Orthorhombic Ru3Pd3Al5Sn from first principles

This crystal was derived from RuPdGa2 (P4/mmm) by replacing 83.3% of the Ga by Al in an ordered pattern, then replacing Ga by Sn.

Method
Structure relaxed by r2SCAN in the program VASP. Relaxed separately: the machine-learned potential PET-OMAD-S.

Computing times, on virtual CPUs of a shared Intel Xeon server
Method | k-points | One run
r2SCAN (VASP) | 8×6×8 | not given
r2SCAN (GPAW) | 8×6×8 | 18 min on 8 CPUs
LAK (VASP) | 8×6×8 | not given
MS-PBEl (VASP) | 8×6×8 | not given
PET-OMAD-S | n/a | under 1 s on 1 CPU
One run is the wall time to compute the 12-atom cell from scratch, at fixed geometry with those k-points, plus any analysis of its bands, orbitals and charges, which differs between methods.

The density of states is a broadened average over interpolated bands, and can be 20% or more from the value at the Fermi level itself.

Structure
data_Ru3Pd3Al5Sn
_symmetry_space_group_name_H-M 'Cmm2'
_symmetry_Int_Tables_number 35
_cell_length_a 4.36
_cell_length_b 13.086
_cell_length_c 6
_cell_angle_alpha 90
_cell_angle_beta 90
_cell_angle_gamma 90
loop_
_atom_site_label
_atom_site_fract_x
_atom_site_fract_y
_atom_site_fract_z
Al1 0 0.3339 0.2354
Al2 0 0 0.2368
Al3 0 0.3297 0.771
Sn1 0 0 0.7506
Ru1 0 0.1676 0.0054
Ru2 0 0.5 0.0035
Pd1 0 0.1737 0.4985
Pd2 0 0.5 0.4885

Stability
At 0 K, PET-OMAD-S finds no imaginary vibration in a supercell of 24 atoms.

Properties
Formation energy (eV/atom): r2SCAN gives −0.763, PET-OMAD-S gives −0.738
Volume per atom (Å³): r2SCAN gives 14.26, PET-OMAD-S gives 14.08
Bulk modulus (GPa): PET-OMAD-S gives 177
Density of states within 0.4 eV of E_F (states/eV per atom): r2SCAN gives 0.23

It has no band gap in r2SCAN, and the states at the Fermi level are mainly Ru d and Pd d.